Relaxed structures: Ba2Ta2O7

Films of Ba2Ta2O7 with (110) faces were cut to different thicknesses. Each has the bulk's composition, and bare surfaces. Indices refer to the conventional cell of the ordered crystal (C2/m). The in-plane lattice was held at the bulk's, and all atoms relaxed.

Ba2Ta2O7 (C2/m), relaxed in HSE06:
{"group": "C2/m", "cell": {"a": 7.929, "b": 10.591, "c": 5.51, "beta": 101.97}, "sites": [["Ba", "4g", 0, 0.3063, 0], ["O", "2c", 0, 0, 0.5], ["O", "4i", 0.115, 0.5, 0.3002], ["O", "8j", 0.237, 0.1419, 0.2276], ["Ta", "4i", 0.2218, 0, 0.4113]]}

Ba2Ta2O7 (C2/m), relaxed in PBEsol:
{"group": "C2/m", "cell": {"a": 7.817, "b": 10.523, "c": 5.487, "beta": 102.0}, "sites": [["Ba", "4g", 0, 0.3054, 0], ["O", "2c", 0, 0, 0.5], ["O", "4i", 0.1078, 0.5, 0.2977], ["O", "8j", 0.2386, 0.1437, 0.2265], ["Ta", "4i", 0.2252, 0, 0.4117]]}

Ba2Ta2O7 (C2/m), relaxed in r2SCAN:
{"group": "C2/m", "cell": {"a": 7.96, "b": 10.562, "c": 5.472, "beta": 101.7}, "sites": [["Ba", "4g", 0, 0.3041, 0], ["O", "2c", 0, 0, 0.5], ["O", "4i", 0.1142, 0.5, 0.2964], ["O", "8j", 0.2394, 0.1427, 0.2294], ["Ta", "4i", 0.2228, 0, 0.4141]]}

The (110) surface of Ba2Ta2O7 (C2/m), 6.2 Å film, relaxed in HSE06:
11
Lattice="5.5099 -0.0029 0 -0.8191 6.5645 0 0 0 17.852" pbc="T T F"
O 1.1 2.444 6.64
O 2.937 4.874 6.582
Ba 4.716 0.704 7.021
Ta 2.136 3.598 7.594
O 3.398 2.499 8.411
O 1.121 4.537 8.926
O 5.174 0.007 9.441
Ta 0.106 5.476 10.259
Ba 3.856 1.802 10.831
O 1.962 0.065 11.212
O 4.815 4.197 11.27

The (110) surface of Ba2Ta2O7 (C2/m), 6.2 Å film, relaxed in PBEsol:
11
Lattice="5.4867 0 0 -0.8123 6.5039 0 0 0 17.852" pbc="T T F"
O 2.95 4.833 6.575
O 1.137 2.38 6.65
Ba 4.696 0.706 7.027
Ta 2.153 3.561 7.607
O 3.437 2.485 8.43
O 1.119 4.496 8.926
O 5.1 0.003 9.422
Ta 0.085 5.43 10.245
Ba 3.84 1.781 10.825
O 1.913 0.107 11.202
O 4.775 4.159 11.277

The (110) surface of Ba2Ta2O7 (C2/m), 6.2 Å film, relaxed in r2SCAN:
11
Lattice="5.4726 0.0013 0 -0.8087 6.563 0 0 0 17.852" pbc="T T F"
O 2.938 4.861 6.559
O 1.194 2.367 6.681
Ba 4.653 0.723 6.992
Ta 2.169 3.599 7.619
O 3.475 2.568 8.456
O 1.117 4.537 8.926
O 4.232 6.507 9.396
Ta 0.065 5.475 10.233
Ba 3.863 1.789 10.86
O 1.849 0.143 11.171
O 4.769 4.214 11.293

The (110) surface of Ba2Ta2O7 (C2/m), 12.4 Å film, relaxed in HSE06:
22
Lattice="5.5099 -0.0029 0 -0.8191 6.5645 0 0 0 24.038" pbc="T T F"
O 1.119 2.457 6.482
O 2.819 4.965 6.688
Ba 4.827 0.683 6.99
Ta 2.109 3.535 7.554
O 3.436 2.45 8.253
O 1.031 4.212 9.012
O 0.098 0.146 9.396
Ta 0.268 5.428 10.27
Ba 3.953 1.883 10.802
O 1.617 6.224 11.216
O 4.721 4.41 11.364
O 2.216 2.634 12.675
O 5.321 0.819 12.822
Ba 2.985 5.161 13.236
Ta 1.16 1.619 13.768
O 2.149 0.336 14.642
O 0.396 2.835 15.026
O 3.502 4.594 15.785
Ta 4.829 3.509 16.484
Ba 2.11 6.36 17.048
O 4.118 2.079 17.35
O 0.309 4.59 17.556

The (110) surface of Ba2Ta2O7 (C2/m), 12.4 Å film, relaxed in PBEsol:
22
Lattice="5.4867 0 0 -0.8123 6.5039 0 0 0 24.038" pbc="T T F"
O 1.122 2.428 6.52
O 2.823 4.933 6.71
Ba 4.815 0.684 7.031
Ta 2.11 3.511 7.599
O 3.454 2.429 8.286
O 1.037 4.19 9.06
O 0.074 0.167 9.422
Ta 0.263 5.4 10.316
Ba 3.945 1.877 10.806
O 1.608 6.213 11.269
O 4.698 4.361 11.402
O 2.215 2.622 12.636
O 5.304 0.77 12.769
Ba 2.967 5.105 13.232
Ta 1.163 1.582 13.722
O 2.163 0.312 14.616
O 0.388 2.792 14.978
O 3.459 4.553 15.752
Ta 4.802 3.471 16.439
Ba 2.097 6.298 17.007
O 4.089 2.05 17.328
O 0.304 4.555 17.518

The (110) surface of Ba2Ta2O7 (C2/m), 12.4 Å film, relaxed in r2SCAN:
22
Lattice="5.4726 0.0013 0 -0.8087 6.563 0 0 0 24.038" pbc="T T F"
O 1.167 2.413 6.474
O 2.788 4.966 6.678
Ba 4.789 0.682 6.965
Ta 2.111 3.525 7.56
O 3.477 2.483 8.254
O 1.019 4.164 9.028
O 0.088 0.131 9.377
Ta 0.272 5.418 10.267
Ba 3.958 1.892 10.794
O 1.623 6.235 11.198
O 4.697 4.422 11.391
O 2.199 2.626 12.647
O 5.273 0.813 12.84
Ba 2.938 5.156 13.244
Ta 1.151 1.629 13.771
O 2.144 0.353 14.661
O 0.405 2.883 15.01
O 3.419 4.565 15.784
Ta 4.785 3.523 16.478
Ba 2.107 6.366 17.073
O 4.108 2.082 17.36
O 0.257 4.634 17.564

The (110) surface of Ba2Ta2O7 (C2/m), 18.6 Å film, relaxed in HSE06:
33
Lattice="5.5099 -0.0029 0 -0.8191 6.5645 0 0 0 30.224" pbc="T T F"
O 1.123 2.407 6.446
O 2.838 4.907 6.644
Ba 4.834 0.63 6.959
Ta 2.116 3.485 7.515
O 3.433 2.395 8.223
O 1.039 4.178 8.966
O 0.089 0.09 9.368
Ta 0.263 5.371 10.238
Ba 3.917 1.815 10.769
O 1.615 6.16 11.185
O 4.725 4.321 11.311
O 5.34 0.707 12.712
O 2.186 2.587 12.718
Ba 3.026 5.087 13.198
Ta 1.145 1.473 13.728
O 2.189 0.198 14.519
O 0.307 2.51 15.112
O 3.934 4.819 15.705
Ta 4.978 3.544 16.496
Ba 2.278 6.495 17.026
O 3.937 2.43 17.506
O 0.783 4.311 17.512
O 1.398 0.696 18.913
O 3.689 5.422 19.039
Ba 2.206 3.203 19.455
Ta -0.469 6.214 19.986
O 0.525 4.93 20.856
O 5.084 0.839 21.258
O 2.69 2.623 22.001
Ta 4.007 1.532 22.709
Ba 1.289 4.387 23.265
O 3.286 0.111 23.58
O 5.001 2.611 23.778

The (110) surface of Ba2Ta2O7 (C2/m), 18.6 Å film, relaxed in PBEsol:
33
Lattice="5.4867 0 0 -0.8123 6.5039 0 0 0 30.224" pbc="T T F"
O 1.103 2.397 6.521
O 2.83 4.885 6.704
Ba 4.809 0.643 7.039
Ta 2.1 3.474 7.596
O 3.429 2.379 8.292
O 1.03 4.173 9.05
O 0.052 0.125 9.435
Ta 0.242 5.354 10.323
Ba 3.891 1.814 10.811
O 1.593 6.152 11.281
O 4.686 4.277 11.383
O 5.304 0.667 12.702
O 2.172 2.571 12.715
Ba 2.997 5.03 13.23
Ta 1.133 1.445 13.724
O 2.184 0.176 14.529
O 0.307 2.487 15.112
O 3.916 4.799 15.695
Ta 4.967 3.53 16.5
Ba 2.291 6.448 16.994
O 3.928 2.403 17.509
O 0.796 4.307 17.522
O 1.414 0.697 18.841
O 3.695 5.327 18.943
Ba 2.209 3.161 19.413
Ta -0.441 6.124 19.901
O 0.561 4.85 20.789
O 5.069 0.801 21.174
O 2.671 2.596 21.932
Ta 4 1.5 22.628
Ba 1.291 4.332 23.185
O 3.27 0.089 23.52
O 4.997 2.578 23.703

The (110) surface of Ba2Ta2O7 (C2/m), 18.6 Å film, relaxed in r2SCAN:
33
Lattice="5.4726 0.0013 0 -0.8087 6.563 0 0 0 30.224" pbc="T T F"
O 1.159 2.382 6.423
O 2.814 4.914 6.624
Ba 4.811 0.628 6.928
Ta 2.119 3.482 7.507
O 3.467 2.419 8.205
O 1.033 4.139 8.97
O 0.084 0.079 9.351
Ta 0.264 5.354 10.232
Ba 3.894 1.81 10.749
O 1.615 6.151 11.181
O 4.688 4.316 11.319
O 5.283 0.687 12.704
O 2.164 2.567 12.693
Ba 2.995 5.061 13.207
Ta 1.125 1.46 13.72
O 2.17 0.182 14.513
O 0.306 2.51 15.112
O 3.915 4.839 15.711
Ta 4.961 3.561 16.505
Ba 2.282 6.523 17.017
O 3.922 2.454 17.531
O 0.803 4.334 17.52
O 1.397 0.705 18.905
O 3.662 5.433 19.043
Ba 2.191 3.211 19.475
Ta -0.46 6.229 19.992
O 0.529 4.941 20.874
O 5.053 0.882 21.254
O 2.618 2.602 22.019
Ta 3.966 1.539 22.717
Ba 1.274 4.393 23.296
O 3.272 0.107 23.6
O 4.927 2.639 23.802
